Sc3YGaN5 (Imm2)

This crystal was built from Sc3InGaN5 (Imm2; itself made from ScN by substitution) by replacing In by Y.

Method
The geometry is from HSE06 (VASP, 520 eV cutoff) under symmetry constraints. Values from r2SCAN (VASP) and the machine-learned potential PET-MAD-S 1.6 follow a separate relaxation.

Computing times, on virtual CPUs of a shared Intel Xeon server
Method | k-points | One run
HSE06 (VASP) | 4×4×4 | 28 min on 16 CPUs
r2SCAN (VASP) | 8×8×8 | 3.4 min on 4 CPUs
rSCAN (VASP) | 8×8×8 | 6.1 min on 2 CPUs
rMS-RPBEl (VASP) | 8×8×8 | 3 min on 4 CPUs
MN15 (VASP) | 4×4×4 | 19 min on 16 CPUs
PET-MAD-S 1.6 | n/a | under 1 s on 1 CPU
One run is the wall time to compute the 10-atom cell from scratch, at fixed geometry with those k-points, plus any analysis of its bands, orbitals and charges, which differs between methods. Semilocal runs correct the energies, forces and stresses of HSE06 (VASP) for a coarse k-mesh, and a single run's time leaves them out.

The HSE06 k-mesh is coarse, which can put its gap about 0.1 eV off.

Structure
{"space_group": "Imm2 (No. 44)", "abc_angstrom": [3.187, 4.605, 15.878], "angles": [90, 90, 90], "sites": [["N", "2b", 0.5, 0, 0.2997], ["N", "2b", 0.5, 0, 0.0967], ["N", "2b", 0, 0.5, 0.4115], ["N", "2b", 0, 0.5, 0.1937], ["N", "2b", 0.5, 0, 0.4993], ["Sc", "2a", 0, 0, 0.596], ["Sc", "2a", 0, 0, 0.4052], ["Sc", "2a", 0, 0, 0.1949], ["Ga", "2a", 0, 0, 0.0011], ["Y", "2a", 0, 0, 0.8021]]}

Properties
Property | HSE06 | r2SCAN | PET-MAD-S 1.6
Band gap (eV) | 1.49 | 0.89 | n/a
Formation energy (eV/atom) | −1.600 | −1.696 | −1.707
Volume per atom (Å³) | 11.65 | 11.76 | 11.67
Harmonic-mean hole mass (m_e) | n/a | 0.44 | n/a

In HSE06 the gap is indirect; the valence edge is mainly N p; the conduction edge is mainly Sc d and Y d. MN15 typically makes a semiconductor's gap 1.1 eV too wide. The hybrid MN15 in the program VASP disagrees on the band gap, giving 2.89 eV. Local-orbital LDA in the program SIESTA disagrees on the band gap, giving 0.35 eV.

Stability
At 0 K, PBEsol in the program VASP finds it unstable, with imaginary vibration at the zone centre (down to 97i cm⁻¹).